Relaxed structures: Ca3Zn

One point defect at a time was put into Ca3Zn: Ca vacancy (6-fold site); Zn interstitial; B interstitial. The perfect cell has 24 atoms. Its lattice was held, and the atoms relaxed.

Ca3Zn (Cmcm), relaxed in PBEsol:
{"group": "Cmcm", "cell": {"a": 3.943, "b": 13.331, "c": 9.949}, "sites": [["Ca", "4c", 0, 0.0675, 0.25], ["Ca", "8f", 0, 0.3564, 0.0625], ["Zn", "4c", 0, 0.2581, 0.75]]}

Ca3Zn (Cmcm), relaxed in r2SCAN+D3(BJ):
{"group": "Cmcm", "cell": {"a": 3.982, "b": 13.361, "c": 10.063}, "sites": [["Ca", "4c", 0, 0.0694, 0.25], ["Ca", "8f", 0, 0.3567, 0.0631], ["Zn", "4c", 0, 0.2571, 0.75]]}

A neutral Ca vacancy (6-fold site) in Ca3Zn (Cmcm), 24-atom cell, relaxed in r2SCAN:
{"group": "Amm2", "cell": {"a": 10.152, "b": 12.083, "c": 13.421}, "sites": [["Ca", "2a", 0, 0, 0.4128], ["Ca", "4c", 0.1868, 0, 0.6886], ["Ca", "4c", 0.3104, 0, 0.9673], ["Ca", "4d", 0, 0.1699, 0.901], ["Ca", "4e", 0.5, 0.1687, 0.7582], ["Ca", "8f", 0.19, 0.161, 0.1904], ["Ca", "8f", 0.3162, 0.1691, 0.4805], ["Zn", "2a", 0, 0, 0.0729], ["Zn", "2b", 0.5, 0, 0.593], ["Zn", "4d", 0, 0.1722, 0.5818], ["Zn", "4e", 0.5, 0.1546, 0.0891]]}

A neutral Ca vacancy (6-fold site) in Ca3Zn (Cmcm), 24-atom cell, relaxed in PBEsol:
{"group": "Amm2", "cell": {"a": 9.949, "b": 11.829, "c": 13.331}, "sites": [["Ca", "2a", 0, 0, 0.4121], ["Ca", "4c", 0.1873, 0, 0.6883], ["Ca", "4c", 0.3079, 0, 0.9664], ["Ca", "4d", 0, 0.17, 0.8965], ["Ca", "4e", 0.5, 0.1695, 0.7605], ["Ca", "8f", 0.1913, 0.1598, 0.1915], ["Ca", "8f", 0.3153, 0.1703, 0.4811], ["Zn", "2a", 0, 0, 0.0704], ["Zn", "2b", 0.5, 0, 0.5947], ["Zn", "4d", 0, 0.175, 0.5808], ["Zn", "4e", 0.5, 0.1508, 0.0911]]}

A neutral Ca vacancy (6-fold site) in Ca3Zn (Cmcm), 24-atom cell, relaxed in r2SCAN+D3(BJ):
{"group": "Amm2", "cell": {"a": 10.063, "b": 11.945, "c": 13.361}, "sites": [["Ca", "2a", 0, 0, 0.413], ["Ca", "4c", 0.1869, 0, 0.6885], ["Ca", "4c", 0.3089, 0, 0.9656], ["Ca", "4d", 0, 0.1702, 0.8985], ["Ca", "4e", 0.5, 0.1699, 0.7585], ["Ca", "8f", 0.1909, 0.1597, 0.1915], ["Ca", "8f", 0.3164, 0.1702, 0.4805], ["Zn", "2a", 0, 0, 0.0711], ["Zn", "2b", 0.5, 0, 0.5935], ["Zn", "4d", 0, 0.1741, 0.5817], ["Zn", "4e", 0.5, 0.1493, 0.0915]]}

A neutral Zn interstitial in Ca3Zn (Cmcm), 24-atom cell, relaxed in r2SCAN:
25
Lattice="6.0416 -6.7107 0 -6.0416 -6.7107 0 0 0 -10.1524" pbc="T T T"
Ca -4.028 -8.468 -9.654
Ca -0.44 -8.808 -9.563
Ca -1.574 -2.098 -9.563
Zn 2.014 -9.795 -7.816
Ca -0.017 -12.272 -7.698
Zn -2.522 -10.332 -7.663
Ca -1.997 -5.561 -7.698
Zn 0.509 -3.621 -7.663
Ca 2.014 -6.263 -7.586
Ca -0.248 -8.705 -5.879
Ca -1.766 -1.995 -5.879
Ca -4.028 -8.437 -5.767
Ca 0.125 -4.785 -4.522
Ca 3.903 -4.785 -4.522
Ca -4.028 -4.65 -4.53
Ca 2.014 -7.845 -2.971
Ca -2.025 -7.519 -2.657
Ca 0.011 -0.809 -2.657
Zn -0.207 -10.035 -2.626
Zn -1.807 -3.325 -2.626
Zn 2.014 -3.148 -2.583
Ca 0.191 -5.006 -0.7
Ca 3.837 -5.006 -0.7
Ca -4.028 -4.5 -0.723
Zn 2.014 -7.486 -0.121

A neutral Zn interstitial in Ca3Zn (Cmcm), 24-atom cell, relaxed in PBEsol:
25
Lattice="5.9144 -6.6654 0 -5.9144 -6.6654 0 0 0 -9.9488" pbc="T T T"
Ca -3.943 -8.363 -9.481
Ca -0.476 -8.767 -9.355
Ca -1.496 -2.101 -9.355
Zn 1.971 -9.719 -7.646
Ca -0.022 -12.186 -7.541
Zn -2.559 -10.306 -7.519
Ca -1.949 -5.52 -7.541
Zn 0.587 -3.641 -7.519
Ca 1.971 -6.332 -7.425
Ca -0.291 -8.668 -5.753
Ca -1.68 -2.003 -5.753
Ca -3.943 -8.345 -5.632
Ca 0.139 -4.765 -4.443
Ca 3.803 -4.765 -4.443
Ca -3.943 -4.589 -4.439
Ca 1.971 -7.781 -2.981
Zn -0.253 -9.933 -2.562
Ca -1.984 -7.397 -2.596
Zn -1.719 -3.267 -2.562
Ca 0.013 -0.731 -2.596
Zn 1.971 -3.096 -2.529
Ca 1.971 -11.083 -0.705
Ca 0.205 -4.997 -0.668
Ca 3.738 -4.997 -0.668
Zn 1.971 -7.519 -0.159

A neutral Zn interstitial in Ca3Zn (Cmcm), 24-atom cell, relaxed in r2SCAN+D3(BJ):
25
Lattice="5.9723 -6.6805 0 -5.9723 -6.6805 0 0 0 -10.063" pbc="T T T"
Ca -3.982 -8.389 -9.579
Ca -0.46 -8.781 -9.472
Ca -1.53 -2.101 -9.472
Zn 1.991 -9.751 -7.732
Ca -0.025 -12.22 -7.63
Zn -2.557 -10.306 -7.6
Ca -1.966 -5.54 -7.63
Zn 0.566 -3.625 -7.6
Ca 1.991 -6.299 -7.518
Ca -0.271 -8.667 -5.824
Ca -1.719 -1.987 -5.824
Ca -3.982 -8.368 -5.702
Ca 0.134 -4.769 -4.487
Ca 3.848 -4.769 -4.487
Ca -3.982 -4.616 -4.497
Ca 1.991 -7.804 -2.984
Zn -0.227 -9.978 -2.595
Ca -1.995 -7.445 -2.627
Zn -1.763 -3.298 -2.595
Zn 1.991 -3.11 -2.557
Ca 0.005 -0.764 -2.627
Ca 0.199 -4.999 -0.686
Ca 3.782 -4.999 -0.686
Ca -3.982 -4.465 -0.714
Zn 1.991 -7.504 -0.147

A neutral B interstitial in Ca3Zn (Cmcm), 24-atom cell, relaxed in r2SCAN:
{"group": "Amm2", "cell": {"a": 10.152, "b": 12.083, "c": 13.421}, "sites": [["B", "2b", 0.5, 0, 0.4605], ["Ca", "2a", 0, 0, 0.4057], ["Ca", "2b", 0.5, 0, 0.2664], ["Ca", "4c", 0.1884, 0, 0.6984], ["Ca", "4c", 0.3133, 0, 0.9823], ["Ca", "4d", 0, 0.1682, 0.911], ["Ca", "4e", 0.5, 0.1698, 0.7739], ["Ca", "8f", 0.1854, 0.1687, 0.1911], ["Ca", "8f", 0.3189, 0.1615, 0.4794], ["Zn", "2a", 0, 0, 0.0832], ["Zn", "2b", 0.5, 0, 0.611], ["Zn", "4d", 0, 0.1614, 0.582], ["Zn", "4e", 0.5, 0.1658, 0.0933]]}

A neutral B interstitial in Ca3Zn (Cmcm), 24-atom cell, relaxed in PBEsol:
{"group": "Amm2", "cell": {"a": 9.949, "b": 11.829, "c": 13.331}, "sites": [["B", "2b", 0.5, 0, 0.4589], ["Ca", "2a", 0, 0, 0.3989], ["Ca", "2b", 0.5, 0, 0.2664], ["Ca", "4c", 0.1902, 0, 0.6998], ["Ca", "4c", 0.3123, 0, 0.9839], ["Ca", "4d", 0, 0.1674, 0.91], ["Ca", "4e", 0.5, 0.1691, 0.7778], ["Ca", "8f", 0.1861, 0.1708, 0.1914], ["Ca", "8f", 0.3163, 0.1608, 0.4786], ["Zn", "2a", 0, 0, 0.0848], ["Zn", "2b", 0.5, 0, 0.6117], ["Zn", "4d", 0, 0.1582, 0.5791], ["Zn", "4e", 0.5, 0.169, 0.0944]]}

A neutral B interstitial in Ca3Zn (Cmcm), 24-atom cell, relaxed in r2SCAN+D3(BJ):
{"group": "Amm2", "cell": {"a": 10.063, "b": 11.945, "c": 13.361}, "sites": [["B", "2b", 0.5, 0, 0.4603], ["Ca", "2a", 0, 0, 0.4041], ["Ca", "2b", 0.5, 0, 0.2665], ["Ca", "4c", 0.1892, 0, 0.6987], ["Ca", "4c", 0.3127, 0, 0.9822], ["Ca", "4d", 0, 0.1679, 0.9097], ["Ca", "4e", 0.5, 0.1701, 0.7755], ["Ca", "8f", 0.1856, 0.1687, 0.1917], ["Ca", "8f", 0.3175, 0.162, 0.4792], ["Zn", "2a", 0, 0, 0.0829], ["Zn", "2b", 0.5, 0, 0.6116], ["Zn", "4d", 0, 0.1612, 0.5811], ["Zn", "4e", 0.5, 0.1663, 0.0937]]}
